Relaxed structures: La5Nb2O12

A uniaxial stress strained La5Nb2O12 along [100]. Positive strain is tensile. Indices refer to the conventional cell of the ordered crystal (C2/m). The atoms and the rest of the lattice relaxed, so that the only stress is the imposed one.

La5Nb2O12 (C2/m), relaxed in PBEsol (Quantum ESPRESSO):
{"group": "C2/m", "cell": {"a": 12.901, "b": 6.043, "c": 7.797, "beta": 107.39}, "sites": [["La", "2a", 0, 0, 0], ["La", "4i", 0.1921, 0.5, 0.3311], ["La", "4i", 0.1924, 0.5, 0.8595], ["Nb", "4h", 0, 0.2392, 0.5], ["O", "4i", 0.0013, 0.5, 0.3202], ["O", "4i", 0.0014, 0, 0.6835], ["O", "8j", 0.1562, 0.249, 0.079], ["O", "8j", 0.1583, 0.2637, 0.5779]]}

La5Nb2O12 (C2/m), +0.75% uniaxial strain along [100], relaxed in r2SCAN (VASP):
{"group": "C2/m", "cell": {"a": 13.073, "b": 6.08, "c": 7.825, "beta": 107.58}, "sites": [["La", "2a", 0, 0, 0], ["La", "4i", 0.192, 0.5, 0.3313], ["La", "4i", 0.1927, 0.5, 0.8597], ["Nb", "4h", 0, 0.2391, 0.5], ["O", "4i", 0.0009, 0.5, 0.3208], ["O", "4i", 0.0021, 0, 0.6831], ["O", "8j", 0.1563, 0.2489, 0.0793], ["O", "8j", 0.1569, 0.2621, 0.5771]]}

La5Nb2O12 (C2/m), +0.75% uniaxial strain along [100], relaxed in PBEsol (Quantum ESPRESSO):
{"group": "C2/m", "cell": {"a": 12.998, "b": 6.031, "c": 7.78, "beta": 107.57}, "sites": [["La", "2a", 0, 0, 0], ["La", "4i", 0.1918, 0.5, 0.3315], ["La", "4i", 0.1928, 0.5, 0.8594], ["Nb", "4h", 0, 0.2397, 0.5], ["O", "4i", 0.001, 0.5, 0.3194], ["O", "4i", 0.002, 0, 0.6841], ["O", "8j", 0.1563, 0.2487, 0.0793], ["O", "8j", 0.1576, 0.2627, 0.5775]]}

La5Nb2O12 (C2/m), +1.5% uniaxial strain along [100], relaxed in r2SCAN (VASP):
{"group": "C2/m", "cell": {"a": 13.17, "b": 6.07, "c": 7.808, "beta": 107.76}, "sites": [["La", "2a", 0, 0, 0], ["La", "4i", 0.1918, 0.5, 0.3318], ["La", "4i", 0.1931, 0.5, 0.8597], ["Nb", "4h", 0, 0.2395, 0.5], ["O", "4i", 0.0005, 0.5, 0.32], ["O", "4i", 0.0026, 0, 0.6837], ["O", "8j", 0.1563, 0.2613, 0.5767], ["O", "8j", 0.1564, 0.2487, 0.0797]]}

La5Nb2O12 (C2/m), +1.5% uniaxial strain along [100], relaxed in PBEsol (Quantum ESPRESSO):
{"group": "C2/m", "cell": {"a": 13.094, "b": 6.02, "c": 7.764, "beta": 107.76}, "sites": [["La", "2a", 0, 0, 0], ["La", "4i", 0.1916, 0.5, 0.3319], ["La", "4i", 0.1931, 0.5, 0.8593], ["Nb", "4h", 0, 0.2402, 0.5], ["O", "4i", 0.0006, 0.5, 0.3185], ["O", "4i", 0.0025, 0, 0.6847], ["O", "8j", 0.1565, 0.2485, 0.0795], ["O", "8j", 0.157, 0.2617, 0.5771]]}

La5Nb2O12 (C2/m), +2.25% uniaxial strain along [100], relaxed in r2SCAN (VASP):
{"group": "C2/m", "cell": {"a": 13.268, "b": 6.06, "c": 7.791, "beta": 107.94}, "sites": [["La", "2a", 0, 0, 0], ["La", "4i", 0.1916, 0.5, 0.3321], ["La", "4i", 0.1935, 0.5, 0.8595], ["Nb", "4h", 0, 0.24, 0.5], ["O", "4i", 0.0001, 0.5, 0.3191], ["O", "4i", 0.0031, 0, 0.6844], ["O", "8j", 0.1556, 0.2605, 0.5763], ["O", "8j", 0.1566, 0.2485, 0.08]]}

La5Nb2O12 (C2/m), +2.25% uniaxial strain along [100], relaxed in PBEsol (Quantum ESPRESSO):
{"group": "C2/m", "cell": {"a": 13.191, "b": 6.01, "c": 7.748, "beta": 107.94}, "sites": [["La", "2a", 0, 0, 0], ["La", "4i", 0.1914, 0.5, 0.3323], ["La", "4i", 0.1934, 0.5, 0.8592], ["Nb", "4h", 0, 0.2406, 0.5], ["O", "4i", 0.0002, 0.5, 0.3177], ["O", "4i", 0.003, 0, 0.6853], ["O", "8j", 0.1564, 0.2609, 0.5767], ["O", "8j", 0.1566, 0.2483, 0.0799]]}

La5Nb2O12 (C2/m), +2.25% uniaxial strain along [100], other dimensions held, relaxed in r2SCAN (VASP):
{"group": "C2/m", "cell": {"a": 13.268, "b": 6.092, "c": 7.858, "beta": 107.76}, "sites": [["La", "2a", 0, 0, 0], ["La", "4i", 0.1918, 0.5, 0.332], ["La", "4i", 0.193, 0.5, 0.8593], ["Nb", "4h", 0, 0.2395, 0.5], ["O", "4i", 0.0005, 0.5, 0.3211], ["O", "4i", 0.0025, 0, 0.6829], ["O", "8j", 0.1557, 0.2611, 0.5764], ["O", "8j", 0.1568, 0.2487, 0.0801]]}

La5Nb2O12 (C2/m), +2.25% uniaxial strain along [100], other dimensions held, relaxed in PBEsol (Quantum ESPRESSO):
{"group": "C2/m", "cell": {"a": 13.191, "b": 6.043, "c": 7.812, "beta": 107.75}, "sites": [["La", "2a", 0, 0, 0], ["La", "4i", 0.1915, 0.5, 0.3322], ["La", "4i", 0.1931, 0.5, 0.859], ["Nb", "4h", 0, 0.2401, 0.5], ["O", "4i", 0.0006, 0.5, 0.3197], ["O", "4i", 0.0024, 0, 0.6839], ["O", "8j", 0.1564, 0.2615, 0.5768], ["O", "8j", 0.1568, 0.2485, 0.08]]}
